IrRuSe4 (P21/c)

This crystal was built from RuSe2 (Pa-3) by replacing 50% of the Ru by Ir in an ordered pattern.

Structure relaxed by PBEsol in the program GPAW. Relaxed separately: the machine-learned potential MACE-MPA-0.

Computing times, on virtual CPUs of a shared server
Method | k-points | One run
PBEsol (GPAW) | 6×6×6 | 3.9 min on 8 CPUs
SCAN (VASP) | 6×6×6 | not given
HSE03 (VASP) | 3×3×3 | not given
MACE-MPA-0 | n/a | under 1 s on 1 CPU
One run is the wall time to compute the 12-atom cell from scratch, at fixed geometry with those k-points, plus any analysis of its bands, orbitals and charges, which differs between methods.

data_IrRuSe4
_symmetry_space_group_name_H-M 'P21/c'
_symmetry_Int_Tables_number 14
_cell_length_a 5.951
_cell_length_b 5.955
_cell_length_c 5.954
_cell_angle_alpha 90
_cell_angle_beta 90.01
_cell_angle_gamma 90
loop_
_atom_site_label
_atom_site_fract_x
_atom_site_fract_y
_atom_site_fract_z
Se1 0.1225 0.373 0.1271
Se2 0.3698 0.8746 0.1252
Ir1 0.5 0 0.5
Ru1 0 0 0

At 0 K, MACE-MPA-0 finds no imaginary vibration at the zone centre. Its PBEsol energy of mixing from RuSe2 and IrSe2 in the Pa-3 structure is −3 meV/atom.

Method | Formation energy (eV/atom) | Volume per atom (Å³) | Bulk modulus (GPa)
PBEsol | −0.393 | 17.58 | n/a
MACE-MPA-0 | −0.399 | 18.32 | 168

It has no band gap in PBEsol, and the states at the Fermi level are mainly Ir d, Ru d and Se p.